Relaxed structures: ScInN2

In ScInN2, every In atom was replaced by Al, Ga or Y. Each began in the structure of ScInN2, and the atoms and the lattice relaxed within its symmetry.

ScYN2 (C2/m), held on the lattice of ScInN2, relaxed in PBE (VASP):
{"group": "C2/m", "cell": {"a": 10.822, "b": 3.27, "c": 5.639, "beta": 99.25}, "sites": [["N", "2a", 0, 0, 0], ["N", "2d", 0, 0.5, 0.5], ["N", "4i", 0.2455, 0.5, 0.2664], ["Sc", "4i", 0.1258, 0, 0.3791], ["Y", "4i", 0.125, 0.5, 0.8714]]}
